Crystal record: Lu5Co19B6 (P6/mmm)

The starting structure is that of Lu5Ni19B6 (P6/mmm), with Ni replaced by Co.

Method
VASP relaxed the atoms and the lattice in PBE, with PBE PAW potentials (B, Co, Lu_3), a 520 eV cutoff, Gaussian smearing of 0.1 eV and 6×6×2 k-points along the computed cell's own vectors. The spins are collinear and spin–orbit coupling is left out, so no moment has an orbital part. An atom's moment is the part within a sphere round it, so the atoms' moments needn't add up to the cell's. In a test, such moments on V to Ni lay typically 0.2 to 0.4 μB from measured ordered moments.

Computing times, on virtual CPUs of a shared server
Method | k-points | Work | Runs | Total CPU time
PBE (VASP) | 6×6×2 | 1 cell of 30 atoms, relaxed | 3 | 4.8 h
A total includes any relaxation, mostly from another method's geometry, and further runs for band edges, spin states, other properties or references, whose cells and meshes can differ.

The PBE formation energy is against the pure elements, each relaxed by the same method, and has no fitted corrections. In a test on known compounds, such values lay typically 0.05 eV per atom from measured enthalpies, and over 0.18 in one case of ten. It doesn't show whether the crystal is stable against other compounds.

Structure
The crystal is hexagonal, P6/mmm (No. 191), with a = 4.959 Å, c = 16.543 Å. These and the sites are of the conventional cell, and the computed one has 30 atoms.

Element | Site | Position | Spin moment in PBE (μB)
B | 4h | 1/3, 2/3, 0.0888 | −0.02
B | 2d | 1/3, 2/3, 1/2 | −0.04
Co | 3f | 0, 1/2, 0 | 0.17
Co | 4h | 1/3, 2/3, 0.2946 | 1.62
Co | 6i | 0, 1/2, 0.1760 | 0.75
Co | 6i | 0, 1/2, 0.4128 | 0.78
Lu | 2e | 0, 0, 0.2957 | −0.18
Lu | 2e | 0, 0, 0.0933 | −0.11
Lu | 1b | 0, 0, 1/2 | −0.19

Results
Property | Method and value
Net spin moment of the 30-atom cell | PBE gives 14.89 μB
Formation energy | PBE gives −0.375 eV/atom
Volume | PBE gives 11.74 Å³ per atom

In PBE the state given has parallel spins, and no gap or one of under 0.1 eV. Its spins started with sizes of 2.5 μB on Co. The crystal was relaxed from a start with parallel spins. No other order was tried, so the true one is left open. The relaxation kept the symmetry of the atoms and their starting spins. Any distortions of under 0.02 Å were then averaged out.